Computed properties of Mg2PdO3 (Immm)

Mg2PdO3 was derived from Mg2NiO3 (Immm) by replacing Ni by Pd.

Method
Structure relaxed by r2SCAN in the program VASP. Relaxed separately: the machine-learned potential SevenNet-0.

Computing times, on virtual CPUs of a shared Intel Xeon server
Method | k-points | One run
r2SCAN (VASP) | 7×7×6 | not given
r2SCAN (GPAW) | 7×7×6 | 17 min on 8 CPUs
TM (VASP) | 7×7×6 | not given
HSE06 (VASP) | 4×4×4 | not given
SevenNet-0 | n/a | under 1 s on 1 CPU
PBEsol+DMFT (w2dynamics) | 12×12×12 | not given
One run is the wall time to compute the 12-atom cell from scratch, at fixed geometry with those k-points, plus any analysis of its bands, orbitals and charges, which differs between methods. DMFT's k-points and times are for primitive cells, which can have fewer atoms, and one run covers its bands and all the iterations of its loop.

The density of states is a broadened average over interpolated bands, and can be 20% or more from the value at the Fermi level itself. A review of the runs doubts the band gap and density of states from r2SCAN (VASP), TM (VASP) and HSE06 (VASP), as a missing or small moment may come from starting with too little spin, or none.

Structure
The crystal is orthorhombic (Immm). Its 12-atom cell in POSCAR format:
Mg2PdO3
1.0
-1.5192 2.1441 4.6304
1.5192 -2.1441 4.6304
3.0386 4.2883 0
O Mg Pd
6 4 2
Direct
0.25 0.75 0.25
0.9343 0.4343 0.25
0.0657 0.5657 0.75
0.75 0.25 0.75
0.4343 0.9343 0.75
0.5657 0.0657 0.25
0.3339 0.3339 0
0.6661 0.6661 0
0.8339 0.8339 0.5
0.1661 0.1661 0.5
0 0 0
0.5 0.5 0.5

Properties
Property | Method and value
Formation energy (eV/atom) | r2SCAN gives −1.986
Volume per atom (Å³) | r2SCAN gives 10.06, SevenNet-0 gives 10.44
Density of states within 0.4 eV of E_F (states/eV per atom) | r2SCAN gives 0.48

It has no band gap in r2SCAN, and the states at the Fermi level are mainly Pd d and O p. Dynamical mean-field theory (PBEsol+DMFT in w2dynamics; U = 5.2 eV and J = 0.7 eV on Pd d; a static U of 8 eV on O p) describes the paramagnet at 600 K. Such results depend on U and J, and a gap is typically 0.6 eV off. The paramagnet is an insulator, whose states are 56% Pd d just below the gap and 79% just above. It has a gap of about 1.1 eV and unscreened d moments of up to 1.6 μB.

Stability
At 0 K, SevenNet-0 finds it unstable against strain.